Relaxed structures: KNa2Cl3

A uniaxial stress strained KNa2Cl3 along [100]. Positive strain is tensile. Indices refer to the conventional cell of the ordered crystal (Immm). On the cubic axes of the simpler crystal in which Na and K aren't told apart, [100] is of the type <110>. The atoms and the rest of the lattice relaxed, so that the only stress is the imposed one.

KNa2Cl3 (Immm), relaxed in PBEsol (GPAW):
{"group": "Immm", "cell": {"a": 4.072, "b": 5.898, "c": 12.338}, "sites": [["Cl", "2b", 0, 0.5, 0.5], ["Cl", "4j", 0, 0.5, 0.1824], ["K", "2c", 0, 0, 0.5], ["Na", "4i", 0, 0, 0.1664]]}

KNa2Cl3 (Immm), +1% uniaxial strain along [100], relaxed in PBEsol (GPAW):
{"group": "Immm", "cell": {"a": 4.113, "b": 5.892, "c": 12.28}, "sites": [["Cl", "2b", 0, 0.5, 0.5], ["Cl", "4j", 0, 0.5, 0.1824], ["K", "2c", 0, 0, 0.5], ["Na", "4i", 0, 0, 0.1666]]}

KNa2Cl3 (Immm), +2% uniaxial strain along [100], relaxed in PBEsol (GPAW):
{"group": "Immm", "cell": {"a": 4.154, "b": 5.886, "c": 12.224}, "sites": [["Cl", "2b", 0, 0.5, 0.5], ["Cl", "4j", 0, 0.5, 0.1823], ["K", "2c", 0, 0, 0.5], ["Na", "4i", 0, 0, 0.1667]]}

KNa2Cl3 (Immm), +3% uniaxial strain along [100], relaxed in PBEsol (GPAW):
{"group": "Immm", "cell": {"a": 4.194, "b": 5.878, "c": 12.17}, "sites": [["Cl", "2b", 0, 0.5, 0.5], ["Cl", "4j", 0, 0.5, 0.1823], ["K", "2c", 0, 0, 0.5], ["Na", "4i", 0, 0, 0.1669]]}

KNa2Cl3 (Immm), +3% uniaxial strain along [100], other dimensions held, relaxed in PBEsol (GPAW):
{"group": "Immm", "cell": {"a": 4.194, "b": 5.898, "c": 12.338}, "sites": [["Cl", "2b", 0, 0.5, 0.5], ["Cl", "4j", 0, 0.5, 0.1821], ["K", "2c", 0, 0, 0.5], ["Na", "4i", 0, 0, 0.1674]]}
